Relaxed structures: WMoGe2Si2

One point defect at a time was put into WMoGe2Si2: Si vacancy (next to 3 Ge, 3 Mo, 2 Si and 2 W); Ge vacancy (next to 2 Ge, 2 Mo, 3 Si and 3 W); W-on-Mo antisite. The perfect cell has 36 atoms. Its lattice was held, and the atoms relaxed.

A neutral Si vacancy (next to 3 Ge, 3 Mo, 2 Si and 2 W) in WMoGe2Si2 (Amm2), 36-atom cell, relaxed in r2SCAN:
{"group": "Imm2", "cell": {"a": 9.232, "b": 13.863, "c": 7.993}, "sites": [["Ge", "2a", 0, 0, 0.6397], ["Ge", "2b", 0, 0.5, 0.1652], ["Ge", "4c", 0.248, 0, 0.834], ["Ge", "4d", 0, 0.1566, 0.1693], ["Ge", "4d", 0, 0.3335, 0.6666], ["Ge", "8e", 0.2458, 0.1635, 0.3374], ["Mo", "2a", 0, 0, 0.9893], ["Mo", "2b", 0, 0.5, 0.504], ["Mo", "4d", 0, 0.1724, 0.5079], ["Mo", "4d", 0, 0.3319, 0.0052], ["Si", "2b", 0, 0.5, 0.8348], ["Si", "4c", 0.241, 0, 0.1653], ["Si", "4d", 0, 0.1657, 0.8351], ["Si", "4d", 0, 0.333, 0.3351], ["Si", "8e", 0.2494, 0.3322, 0.1649], ["W", "4c", 0.241, 0.5, 0.0002], ["W", "8e", 0.2495, 0.3328, 0.4961]]}

A neutral Si vacancy (next to 3 Ge, 3 Mo, 2 Si and 2 W) in WMoGe2Si2 (Amm2), 36-atom cell, relaxed in PBE:
{"group": "Imm2", "cell": {"a": 9.278, "b": 13.94, "c": 8.073}, "sites": [["Ge", "2a", 0, 0, 0.6386], ["Ge", "2b", 0, 0.5, 0.1655], ["Ge", "4c", 0.2478, 0, 0.8335], ["Ge", "4d", 0, 0.1557, 0.1705], ["Ge", "4d", 0, 0.3336, 0.6669], ["Ge", "8e", 0.2463, 0.1638, 0.3373], ["Mo", "2a", 0, 0, 0.9894], ["Mo", "2b", 0, 0.5, 0.5041], ["Mo", "4d", 0, 0.1724, 0.5084], ["Mo", "4d", 0, 0.3317, 0.0055], ["Si", "2b", 0, 0.5, 0.8347], ["Si", "4c", 0.2409, 0, 0.1652], ["Si", "4d", 0, 0.1656, 0.8352], ["Si", "4d", 0, 0.3328, 0.3351], ["Si", "8e", 0.2494, 0.3321, 0.1647], ["W", "4c", 0.241, 0.5, 0.9998], ["W", "8e", 0.2495, 0.3328, 0.4957]]}

A neutral Ge vacancy (next to 2 Ge, 2 Mo, 3 Si and 3 W) in WMoGe2Si2 (Amm2), 36-atom cell, relaxed in r2SCAN:
{"group": "Imm2", "cell": {"a": 9.232, "b": 13.863, "c": 7.993}, "sites": [["Ge", "2b", 0, 0.5, 0.5816], ["Ge", "4c", 0.2278, 0, 0.9235], ["Ge", "4d", 0, 0.1665, 0.5851], ["Ge", "4d", 0, 0.3334, 0.0843], ["Ge", "8e", 0.2499, 0.167, 0.4147], ["Mo", "4c", 0.2439, 0.5, 0.7557], ["Mo", "8e", 0.2494, 0.3329, 0.2535], ["Si", "2a", 0, 0, 0.3922], ["Si", "2b", 0, 0.5, 0.9127], ["Si", "4c", 0.2481, 0.5, 0.0869], ["Si", "4d", 0, 0.1565, 0.919], ["Si", "4d", 0, 0.3331, 0.4135], ["Si", "8e", 0.246, 0.1636, 0.0866], ["W", "2a", 0, 0, 0.7339], ["W", "2b", 0, 0.5, 0.2476], ["W", "4d", 0, 0.1703, 0.249], ["W", "4d", 0, 0.3326, 0.7462]]}

A neutral Ge vacancy (next to 2 Ge, 2 Mo, 3 Si and 3 W) in WMoGe2Si2 (Amm2), 36-atom cell, relaxed in PBE:
{"group": "Imm2", "cell": {"a": 9.278, "b": 13.94, "c": 8.073}, "sites": [["Ge", "2b", 0, 0.5, 0.5807], ["Ge", "4c", 0.2265, 0, 0.9252], ["Ge", "4d", 0, 0.1663, 0.5848], ["Ge", "4d", 0, 0.3334, 0.0839], ["Ge", "8e", 0.2499, 0.167, 0.4151], ["Mo", "4c", 0.244, 0.5, 0.756], ["Mo", "8e", 0.2494, 0.3329, 0.2538], ["Si", "2a", 0, 0, 0.3907], ["Si", "2b", 0, 0.5, 0.9122], ["Si", "4c", 0.2479, 0.5, 0.0874], ["Si", "4d", 0, 0.1565, 0.9193], ["Si", "4d", 0, 0.3331, 0.413], ["Si", "8e", 0.2467, 0.164, 0.0867], ["W", "2a", 0, 0, 0.7338], ["W", "2b", 0, 0.5, 0.2471], ["W", "4d", 0, 0.1701, 0.2484], ["W", "4d", 0, 0.3325, 0.7457]]}

A neutral W-on-Mo antisite in WMoGe2Si2 (Amm2), 36-atom cell, relaxed in r2SCAN:
{"group": "Imm2", "cell": {"a": 9.232, "b": 13.863, "c": 7.993}, "sites": [["Ge", "2a", 0, 0, 0.6636], ["Ge", "2b", 0, 0.5, 0.1636], ["Ge", "4c", 0.2495, 0.5, 0.3363], ["Ge", "4d", 0, 0.1671, 0.1641], ["Ge", "4d", 0, 0.3333, 0.6638], ["Ge", "8e", 0.25, 0.1666, 0.3365], ["Mo", "2b", 0, 0.5, 0.5041], ["Mo", "4d", 0, 0.1667, 0.5042], ["Mo", "4d", 0, 0.3332, 0.0041], ["Si", "2a", 0, 0, 0.3363], ["Si", "2b", 0, 0.5, 0.8365], ["Si", "4c", 0.2499, 0, 0.1633], ["Si", "4d", 0, 0.1666, 0.8366], ["Si", "4d", 0, 0.3334, 0.3367], ["Si", "8e", 0.2499, 0.1667, 0.6632], ["W", "2a", 0, 0, 0.0043], ["W", "4c", 0.2498, 0.5, 0.9959], ["W", "8e", 0.2498, 0.3333, 0.4958]]}

A neutral W-on-Mo antisite in WMoGe2Si2 (Amm2), 36-atom cell, relaxed in PBE:
{"group": "Imm2", "cell": {"a": 9.278, "b": 13.94, "c": 8.073}, "sites": [["Ge", "2a", 0, 0, 0.664], ["Ge", "2b", 0, 0.5, 0.164], ["Ge", "4c", 0.2494, 0.5, 0.3358], ["Ge", "4d", 0, 0.1672, 0.1648], ["Ge", "4d", 0, 0.3333, 0.6643], ["Ge", "8e", 0.25, 0.1666, 0.336], ["Mo", "2b", 0, 0.5, 0.5049], ["Mo", "4d", 0, 0.1667, 0.5049], ["Mo", "4d", 0, 0.3332, 0.0048], ["Si", "2a", 0, 0, 0.3363], ["Si", "2b", 0, 0.5, 0.8363], ["Si", "4c", 0.25, 0.5, 0.6633], ["Si", "4d", 0, 0.1667, 0.8364], ["Si", "4d", 0, 0.3334, 0.3365], ["Si", "8e", 0.2499, 0.1667, 0.6632], ["W", "2a", 0, 0, 0.0051], ["W", "4c", 0.2497, 0.5, 0.9952], ["W", "8e", 0.2498, 0.3333, 0.4951]]}
